Relaxed structures: MgZn2SSe2

In MgZn2SSe2, every Mg atom was replaced by Be, Cd or Hg. Each began in the structure of MgZn2SSe2, and the atoms and the lattice relaxed within its symmetry.

MgZn2SSe2 (Imm2), relaxed in r2SCAN (VASP):
{"group": "Imm2", "cell": {"a": 3.992, "b": 4.011, "c": 17.009}, "sites": [["Mg", "2a", 0, 0, 0.6728], ["S", "2b", 0, 0.5, 0.7552], ["Se", "2b", 0, 0.5, 0.0803], ["Se", "2b", 0, 0.5, 0.4136], ["Zn", "2a", 0, 0, 0.3308], ["Zn", "2a", 0, 0, 0.9973]]}

CdZn2SSe2 (Imm2), relaxed in r2SCAN (VASP):
{"group": "Imm2", "cell": {"a": 4.022, "b": 4.051, "c": 17.342}, "sites": [["Cd", "2b", 0, 0.5, 0.6725], ["S", "2a", 0, 0, 0.7611], ["Se", "2a", 0, 0, 0.0748], ["Se", "2a", 0, 0, 0.4136], ["Zn", "2b", 0, 0.5, 0.3333], ["Zn", "2b", 0, 0.5, 0.9948]]}

CdZn2SSe2 (Imm2), relaxed in PBEsol (VASP):
{"group": "Imm2", "cell": {"a": 3.999, "b": 4.03, "c": 17.218}, "sites": [["Cd", "2a", 0, 0, 0.6726], ["S", "2b", 0, 0.5, 0.7607], ["Se", "2b", 0, 0.5, 0.0751], ["Se", "2b", 0, 0.5, 0.4135], ["Zn", "2a", 0, 0, 0.3329], ["Zn", "2a", 0, 0, 0.9951]]}

HgZn2SSe2 (Imm2), relaxed in r2SCAN (VASP):
{"group": "Imm2", "cell": {"a": 4.027, "b": 4.06, "c": 17.423}, "sites": [["Hg", "2b", 0, 0.5, 0.6725], ["S", "2a", 0, 0, 0.7627], ["Se", "2a", 0, 0, 0.0733], ["Se", "2a", 0, 0, 0.4136], ["Zn", "2b", 0, 0.5, 0.3336], ["Zn", "2b", 0, 0.5, 0.9943]]}

HgZn2SSe2 (Imm2), relaxed in PBEsol (VASP):
{"group": "Imm2", "cell": {"a": 4.007, "b": 4.041, "c": 17.289}, "sites": [["Hg", "2a", 0, 0, 0.6727], ["S", "2b", 0, 0.5, 0.7622], ["Se", "2b", 0, 0.5, 0.0737], ["Se", "2b", 0, 0.5, 0.4135], ["Zn", "2a", 0, 0, 0.3333], ["Zn", "2a", 0, 0, 0.9945]]}

CdZn2SSe2 (Imm2), held on the lattice of MgZn2SSe2, relaxed in r2SCAN (VASP):
{"group": "Imm2", "cell": {"a": 3.992, "b": 4.012, "c": 17.009}, "sites": [["Cd", "2a", 0, 0, 0.6725], ["S", "2b", 0, 0.5, 0.7614], ["Se", "2b", 0, 0.5, 0.0747], ["Se", "2b", 0, 0.5, 0.4136], ["Zn", "2a", 0, 0, 0.3331], ["Zn", "2a", 0, 0, 0.9947]]}

CdZn2SSe2 (Imm2), held on the lattice of MgZn2SSe2, relaxed in PBEsol (VASP):
{"group": "Imm2", "cell": {"a": 3.974, "b": 3.999, "c": 16.957}, "sites": [["Cd", "2a", 0, 0, 0.6727], ["S", "2b", 0, 0.5, 0.761], ["Se", "2b", 0, 0.5, 0.075], ["Se", "2b", 0, 0.5, 0.4135], ["Zn", "2a", 0, 0, 0.3328], ["Zn", "2a", 0, 0, 0.9949]]}
